Relaxed structures: Li3NbO4

Hydrostatic pressure was applied to Li3NbO4. The atoms and the lattice relaxed at each pressure.

Li3NbO4 (I4/mmm), relaxed in r2SCAN (VASP):
{"group": "I4/mmm", "cell": {"a": 4.106, "c": 8.421}, "sites": [["Li", "2a", 0, 0, 0], ["Li", "4d", 0, 0.5, 0.25], ["Nb", "2b", 0, 0, 0.5], ["O", "4c", 0, 0.5, 0], ["O", "4e", 0, 0, 0.2731]]}

Li3NbO4 (I4/mmm), at 3 GPa, relaxed in r2SCAN (VASP):
{"group": "I4/mmm", "cell": {"a": 4.088, "c": 8.276}, "sites": [["Li", "2a", 0, 0, 0], ["Li", "4d", 0, 0.5, 0.25], ["Nb", "2b", 0, 0, 0.5], ["O", "4c", 0, 0.5, 0], ["O", "4e", 0, 0, 0.2694]]}

Li3NbO4 (I4/mmm), at 3 GPa, relaxed in PBEsol (Quantum ESPRESSO):
{"group": "I4/mmm", "cell": {"a": 4.079, "c": 8.28}, "sites": [["Li", "2a", 0, 0, 0], ["Li", "4d", 0, 0.5, 0.25], ["Nb", "2b", 0, 0, 0.5], ["O", "4c", 0, 0.5, 0], ["O", "4e", 0, 0, 0.2694]]}

Li3NbO4 (I4/mmm), at 3 GPa, relaxed in HSE06 (VASP):
{"group": "I4/mmm", "cell": {"a": 4.07, "c": 8.339}, "sites": [["Li", "2a", 0, 0, 0], ["Li", "4d", 0, 0.5, 0.25], ["Nb", "2b", 0, 0, 0.5], ["O", "4c", 0, 0.5, 0], ["O", "4e", 0, 0, 0.2731]]}

Li3NbO4 (I4/mmm), at 6 GPa, relaxed in r2SCAN (VASP):
{"group": "I4/mmm", "cell": {"a": 4.07, "c": 8.166}, "sites": [["Li", "2a", 0, 0, 0], ["Li", "4d", 0, 0.5, 0.25], ["Nb", "2b", 0, 0, 0.5], ["O", "4c", 0, 0.5, 0], ["O", "4e", 0, 0, 0.2665]]}

Li3NbO4 (I4/mmm), at 6 GPa, relaxed in PBEsol (Quantum ESPRESSO):
{"group": "I4/mmm", "cell": {"a": 4.062, "c": 8.161}, "sites": [["Li", "2a", 0, 0, 0], ["Li", "4d", 0, 0.5, 0.25], ["Nb", "2b", 0, 0, 0.5], ["O", "4c", 0, 0.5, 0], ["O", "4e", 0, 0, 0.2663]]}

Li3NbO4 (I4/mmm), at 6 GPa, relaxed in HSE06 (VASP):
{"group": "I4/mmm", "cell": {"a": 4.054, "c": 8.208}, "sites": [["Li", "2a", 0, 0, 0], ["Li", "4d", 0, 0.5, 0.25], ["Nb", "2b", 0, 0, 0.5], ["O", "4c", 0, 0.5, 0], ["O", "4e", 0, 0, 0.2697]]}

Li3NbO4 (I4/mmm), at 9 GPa, relaxed in r2SCAN (VASP):
{"group": "I4/mmm", "cell": {"a": 4.052, "c": 8.075}, "sites": [["Li", "2a", 0, 0, 0], ["Li", "4d", 0, 0.5, 0.25], ["Nb", "2b", 0, 0, 0.5], ["O", "4c", 0, 0.5, 0], ["O", "4e", 0, 0, 0.2641]]}

Li3NbO4 (I4/mmm), at 9 GPa, relaxed in PBEsol (Quantum ESPRESSO):
{"group": "I4/mmm", "cell": {"a": 4.045, "c": 8.067}, "sites": [["Li", "2a", 0, 0, 0], ["Li", "4d", 0, 0.5, 0.25], ["Nb", "2b", 0, 0, 0.5], ["O", "4c", 0, 0.5, 0], ["O", "4e", 0, 0, 0.2638]]}

Li3NbO4 (I4/mmm), at 9 GPa, relaxed in HSE06 (VASP):
{"group": "I4/mmm", "cell": {"a": 4.038, "c": 8.105}, "sites": [["Li", "2a", 0, 0, 0], ["Li", "4d", 0, 0.5, 0.25], ["Nb", "2b", 0, 0, 0.5], ["O", "4c", 0, 0.5, 0], ["O", "4e", 0, 0, 0.267]]}
